Relaxed structures: Li2MnN2

The amount of C in Li2MnN2 was varied, by putting it in place of one N atom in cells of 60, 40 and 20 atoms. In each cell the atoms and the lattice relaxed.

C substituting for N in Li2MnN2 (P-3m1), 4.17% C, spin-polarized, relaxed in r2SCAN:
{"group": "R3", "cell": {"a": 10.423, "c": 15.894}, "sites": [["C", "3a", 0, 0, 0.7282], ["Li", "3a", 0, 0, 0.2131], ["Li", "3a", 0, 0, 0.5499], ["Li", "3a", 0, 0, 0.8826], ["Li", "9b", 0.0005, 0.668, 0.1208], ["Li", "9b", 0.001, 0.1665, 0.119], ["Li", "9b", 0.0023, 0.5031, 0.2146], ["Li", "9b", 0.1609, 0.4935, 0.4549], ["Li", "9b", 0.1654, 0.3347, 0.8795], ["Li", "9b", 0.1659, 0.0003, 0.4533], ["Li", "9b", 0.1662, 0.832, 0.2141], ["Mn", "9b", 0.0001, 0.8325, 0.6698], ["Mn", "9b", 0.001, 0.3336, 0.3327], ["Mn", "9b", 0.0011, 0.8333, 0.999], ["Mn", "9b", 0.1672, 0.166, 0.3327], ["N", "3a", 0, 0, 0.0666], ["N", "3a", 0, 0, 0.4005], ["N", "9b", 0.0011, 0.1671, 0.2653], ["N", "9b", 0.0012, 0.5013, 0.0677], ["N", "9b", 0.004, 0.6704, 0.9307], ["N", "9b", 0.1658, 0.4989, 0.2663], ["N", "9b", 0.1665, 0.499, 0.5981], ["N", "9b", 0.1666, 0.3335, 0.0671], ["N", "9b", 0.1669, 0.8325, 0.7342]]}

C substituting for N in Li2MnN2 (P-3m1), 4.17% C, spin-polarized, relaxed in PBEsol:
{"group": "R3", "cell": {"a": 10.343, "c": 15.985}, "sites": [["C", "3a", 0, 0, 0.7274], ["Li", "3a", 0, 0, 0.2144], ["Li", "3a", 0, 0, 0.5512], ["Li", "3a", 0, 0, 0.8833], ["Li", "9b", 0.0003, 0.6679, 0.1197], ["Li", "9b", 0.001, 0.1665, 0.1175], ["Li", "9b", 0.0025, 0.5031, 0.2159], ["Li", "9b", 0.1618, 0.4942, 0.4539], ["Li", "9b", 0.1646, 0.3346, 0.8807], ["Li", "9b", 0.1658, 0.0002, 0.4518], ["Li", "9b", 0.1662, 0.8318, 0.2155], ["Mn", "9b", 0.0002, 0.8334, 0.6704], ["Mn", "9b", 0.0011, 0.8331, 0.9988], ["Mn", "9b", 0.0013, 0.3339, 0.3327], ["Mn", "9b", 0.167, 0.6679, 0.9992], ["N", "3a", 0, 0, 0.0653], ["N", "3a", 0, 0, 0.399], ["N", "9b", 0.0007, 0.501, 0.0665], ["N", "9b", 0.0013, 0.1673, 0.2666], ["N", "9b", 0.0042, 0.6707, 0.9315], ["N", "9b", 0.1659, 0.499, 0.2674], ["N", "9b", 0.1666, 0.4989, 0.5995], ["N", "9b", 0.1667, 0.3335, 0.0658], ["N", "9b", 0.1668, 0.833, 0.7331]]}

C substituting for N in Li2MnN2 (P-3m1), 6.25% C, spin-polarized, relaxed in r2SCAN:
40
Lattice="-5.2164 0 -5.2965 -5.2184 0 5.2984 5.2174 6.0281 -0.001" pbc="T T T"
Mn -5.211 0.011 -5.268
N -4.389 1.507 -4.176
N -1.735 3.021 -4.229
Li -3.456 0.025 -3.39
Li -3.456 2.989 -3.39
Li -0.849 4.506 -3.406
Li -4.305 1.507 -1.932
Li -1.723 3.009 -1.89
Li -4.337 4.522 -1.915
Li 0.881 4.52 -1.916
Li -1.776 5.958 -1.933
N -8.704 0.004 -1.063
N -0.867 1.507 -1.052
N -3.471 3.018 -1.074
N -0.86 4.512 -1.069
N 1.746 6.024 -1.075
C -6.093 1.507 -0.987
Mn -0.004 6.014 -0.05
Mn -7.813 1.507 -0.041
Mn -2.622 1.507 0.008
Mn -5.221 3.028 -0.049
Mn 0.005 3.003 0.028
Mn -2.614 4.529 0.022
Mn 2.603 4.513 0.021
N -4.342 1.507 1.062
N -1.75 3.024 1.091
N 0.892 4.487 1.102
N -4.325 4.555 1.103
N -1.736 6.021 1.069
N 3.467 6.019 1.09
Li -3.507 0.002 1.884
Li -6.081 1.507 1.862
Li -0.912 1.507 1.881
Li -3.507 3.012 1.884
Li -0.85 4.536 1.891
Li -6.942 0.005 3.408
Li -4.362 1.507 3.394
Li -1.777 3.084 3.364
N -3.488 3.01 4.233
N -0.861 4.53 4.229

C substituting for N in Li2MnN2 (P-3m1), 6.25% C, spin-polarized, relaxed in PBEsol:
40
Lattice="-5.1741 0 -5.3336 -5.174 0 5.3335 5.174 5.9766 0.0001" pbc="T T T"
Mn -5.167 0.011 -5.298
N -1.722 2.993 -4.279
N -4.353 1.494 -4.225
Li -0.844 4.464 -3.454
Li -3.423 0.028 -3.432
Li -3.423 2.96 -3.432
Li -4.272 1.494 -1.93
Li -1.708 2.984 -1.876
Li -4.302 4.483 -1.909
Li 0.872 4.482 -1.909
Li -1.76 5.912 -1.93
N -8.631 0.004 -1.052
N -3.445 2.99 -1.061
N -0.853 4.478 -1.054
N 1.729 5.975 -1.061
C -6.04 1.494 -0.981
N -0.859 1.494 -1.035
Mn -7.743 1.494 -0.054
Mn -5.182 2.993 -0.06
Mn -0.007 5.972 -0.06
Mn -2.599 1.494 0.008
Mn 0.008 2.977 0.036
Mn -2.594 4.493 0.023
Mn 2.58 4.472 0.023
N -4.306 1.494 1.052
N -1.735 2.999 1.076
N 0.886 4.445 1.096
N -4.288 4.52 1.096
N -1.722 5.972 1.054
N 3.439 5.966 1.076
Li -3.478 0.001 1.872
Li -6.032 1.494 1.851
Li -0.908 1.494 1.885
Li -3.478 2.988 1.872
Li -0.844 4.501 1.88
Li -4.326 1.494 3.436
Li -1.76 3.053 3.403
Li -6.882 0.004 3.458
N -3.457 2.984 4.282
N -0.853 4.487 4.279

C substituting for N in Li2MnN2 (P-3m1), 12.5% C, spin-polarized, relaxed in r2SCAN:
{"group": "P3m1", "cell": {"a": 6.053, "c": 5.29}, "sites": [["C", "1a", 0, 0, 0.8218], ["Li", "1a", 0, 0, 0.343], ["Li", "1c", "2/3", "1/3", 0.6331], ["Li", "3d", 0.1713, 0.3426, 0.6379], ["Li", "3d", 0.5009, 0.0018, 0.3564], ["Mn", "1b", "1/3", "2/3", 0.0061], ["Mn", "3d", 0.3367, 0.1684, 0.9953], ["N", "1c", "2/3", "1/3", 0.2164], ["N", "3d", 0.1683, 0.3367, 0.2047], ["N", "3d", 0.5008, 0.0016, 0.7989]]}

C substituting for N in Li2MnN2 (P-3m1), 12.5% C, spin-polarized, relaxed in PBEsol:
{"group": "P3m1", "cell": {"a": 5.99, "c": 5.333}, "sites": [["C", "1a", 0, 0, 0.8265], ["Li", "1a", 0, 0, 0.3406], ["Li", "1c", "2/3", "1/3", 0.6358], ["Li", "3d", 0.1704, 0.3408, 0.6419], ["Li", "3d", 0.5002, 0.0005, 0.3525], ["Mn", "1b", "1/3", "2/3", 0.0056], ["Mn", "3d", 0.3361, 0.168, 0.9947], ["N", "1c", "2/3", "1/3", 0.2149], ["N", "3d", 0.1684, 0.3368, 0.2004], ["N", "3d", 0.5008, 0.0016, 0.8026]]}
